Relaxed structures: Si8C7Ge

One point defect at a time was put into Si8C7Ge: C vacancy (site 2 of 4); C vacancy (site 4 of 4); Ge-on-Si antisite (site 1 of 4). The perfect cell has 32 atoms. Its lattice was held, and the atoms relaxed.

A neutral C vacancy (site 2 of 4) in Si8C7Ge (Amm2), 32-atom cell, relaxed in r2SCAN (VASP):
{"group": "Pmm2", "cell": {"a": 6.373, "b": 6.385, "c": 8.983}, "sites": [["C", "1a", 0, 0, 0.4949], ["C", "1b", 0, 0.5, 0.0007], ["C", "1c", 0.5, 0, 0.999], ["C", "1d", 0.5, 0.5, 0.5048], ["C", "1d", 0.5, 0.5, 0.9998], ["C", "4i", 0.2501, 0.2606, 0.7508], ["C", "4i", 0.2503, 0.2608, 0.2501], ["Ge", "1a", 0, 0, 0.0012], ["Ge", "1c", 0.5, 0, 0.5002], ["Si", "2e", 0.2238, 0, 0.3564], ["Si", "2e", 0.2782, 0, 0.8583], ["Si", "2f", 0.2444, 0.5, 0.8796], ["Si", "2f", 0.2677, 0.5, 0.3786], ["Si", "2g", 0, 0.2419, 0.6241], ["Si", "2g", 0, 0.2841, 0.1384], ["Si", "2h", 0.5, 0.2517, 0.1234], ["Si", "2h", 0.5, 0.2815, 0.639]]}

A neutral C vacancy (site 2 of 4) in Si8C7Ge (Amm2), 32-atom cell, relaxed in PBEsol (VASP):
{"group": "Pmm2", "cell": {"a": 6.372, "b": 6.389, "c": 8.98}, "sites": [["C", "1a", 0, 0, 0.4951], ["C", "1b", 0, 0.5, 0.0004], ["C", "1c", 0.5, 0, 0.9995], ["C", "1d", 0.5, 0.5, 0.5045], ["C", "1d", 0.5, 0.5, 0.9997], ["C", "4i", 0.2493, 0.261, 0.7506], ["C", "4i", 0.2506, 0.2612, 0.2503], ["Ge", "1a", 0, 0, 0.0011], ["Ge", "1c", 0.5, 0, 0.5002], ["Si", "2e", 0.2228, 0, 0.3554], ["Si", "2e", 0.2792, 0, 0.8573], ["Si", "2f", 0.2443, 0.5, 0.8798], ["Si", "2f", 0.2666, 0.5, 0.3791], ["Si", "2g", 0, 0.2416, 0.6244], ["Si", "2g", 0, 0.2849, 0.1388], ["Si", "2h", 0.5, 0.2516, 0.1236], ["Si", "2h", 0.5, 0.2823, 0.6395]]}

A neutral C vacancy (site 4 of 4) in Si8C7Ge (Amm2), 32-atom cell, relaxed in r2SCAN (VASP):
{"group": "Pmm2", "cell": {"a": 6.373, "b": 6.385, "c": 8.983}, "sites": [["C", "1b", 0, 0.5, 0.4992], ["C", "1b", 0, 0.5, 0.9965], ["C", "1c", 0.5, 0, 0.0007], ["C", "1d", 0.5, 0.5, 0.004], ["C", "1d", 0.5, 0.5, 0.5003], ["C", "4i", 0.2501, 0.2652, 0.2475], ["C", "4i", 0.256, 0.2634, 0.7544], ["Ge", "1a", 0, 0, 0.001], ["Ge", "1c", 0.5, 0, 0.4898], ["Si", "2e", 0.1952, 0, 0.3431], ["Si", "2e", 0.2789, 0, 0.8596], ["Si", "2f", 0.251, 0.5, 0.8835], ["Si", "2f", 0.255, 0.5, 0.3789], ["Si", "2g", 0, 0.27, 0.6402], ["Si", "2g", 0, 0.2869, 0.1352], ["Si", "2h", 0.5, 0.2537, 0.1253], ["Si", "2h", 0.5, 0.2806, 0.6351]]}

A neutral C vacancy (site 4 of 4) in Si8C7Ge (Amm2), 32-atom cell, relaxed in PBEsol (VASP):
{"group": "Pmm2", "cell": {"a": 6.372, "b": 6.389, "c": 8.98}, "sites": [["C", "1b", 0, 0.5, 0.4982], ["C", "1b", 0, 0.5, 0.9962], ["C", "1c", 0.5, 0, 0.0007], ["C", "1d", 0.5, 0.5, 0.0041], ["C", "1d", 0.5, 0.5, 0.5], ["C", "4i", 0.2507, 0.265, 0.2481], ["C", "4i", 0.2553, 0.2634, 0.7541], ["Ge", "1a", 0, 0, 0.0016], ["Ge", "1c", 0.5, 0, 0.4898], ["Si", "2e", 0.1943, 0, 0.3435], ["Si", "2e", 0.2793, 0, 0.8586], ["Si", "2f", 0.2506, 0.5, 0.8836], ["Si", "2f", 0.2554, 0.5, 0.3789], ["Si", "2g", 0, 0.2714, 0.6393], ["Si", "2g", 0, 0.2877, 0.1361], ["Si", "2h", 0.5, 0.2529, 0.1254], ["Si", "2h", 0.5, 0.2813, 0.6355]]}

A neutral Ge-on-Si antisite (site 1 of 4) in Si8C7Ge (Amm2), 32-atom cell, relaxed in r2SCAN (VASP):
32
Lattice="0 -6.3731 0 6.3851 0 0 0 0 8.9835" pbc="T T T"
C 3.199 -3.187 0.015
C 6.377 -3.187 0.002
Ge 0.002 0 0
C 3.193 0 0.004
Si 1.611 -3.187 1.119
Si 4.775 -3.187 1.117
Si 1.809 0 1.234
Si 4.578 0 1.231
C 1.666 -4.783 2.249
C 4.718 -4.776 2.238
C 1.666 -1.59 2.249
C 4.718 -1.598 2.238
Si 6.375 -4.946 3.2
Si 6.375 -1.427 3.2
Si 3.2 -4.748 3.403
Si 3.2 -1.625 3.403
C 6.327 0 4.434
Ge 0.009 -3.187 4.496
C 3.195 -3.187 4.495
C 3.238 0 4.455
Ge 1.599 0 5.609
Si 4.773 0 5.597
Si 1.815 -3.187 5.732
Si 4.581 -3.187 5.724
C 4.719 -4.777 6.741
C 4.719 -1.596 6.741
C 1.668 -4.728 6.786
C 1.668 -1.645 6.786
Si 6.38 -4.595 7.718
Si 6.38 -1.778 7.718
Si 3.199 -4.8 7.917
Si 3.199 -1.573 7.917

A neutral Ge-on-Si antisite (site 1 of 4) in Si8C7Ge (Amm2), 32-atom cell, relaxed in PBEsol (VASP):
32
Lattice="0 -6.3723 0 6.389 0 0 0 0 8.9802" pbc="T T T"
C 3.201 -3.186 0.014
C 6.382 -3.186 0.005
Ge 0.002 0 0.003
C 3.196 0 0.001
Si 1.61 -3.186 1.119
Si 4.779 -3.186 1.117
Si 1.817 0 1.239
Si 4.574 0 1.237
C 1.668 -4.778 2.249
C 4.719 -4.772 2.238
C 1.668 -1.594 2.249
C 4.719 -1.601 2.238
Si 6.38 -4.952 3.189
Si 6.38 -1.421 3.189
Si 3.202 -4.746 3.403
Si 3.202 -1.626 3.403
C 6.333 0 4.438
Ge 0.009 -3.186 4.496
C 3.197 -3.186 4.49
C 3.237 0 4.454
Ge 1.599 0 5.606
Si 4.777 0 5.597
Si 1.822 -3.186 5.734
Si 4.577 -3.186 5.727
C 4.721 -4.78 6.739
C 4.721 -1.592 6.739
C 1.67 -4.734 6.783
C 1.67 -1.638 6.783
Si 6.384 -4.589 7.705
Si 6.384 -1.784 7.705
Si 3.201 -4.801 7.916
Si 3.201 -1.572 7.916
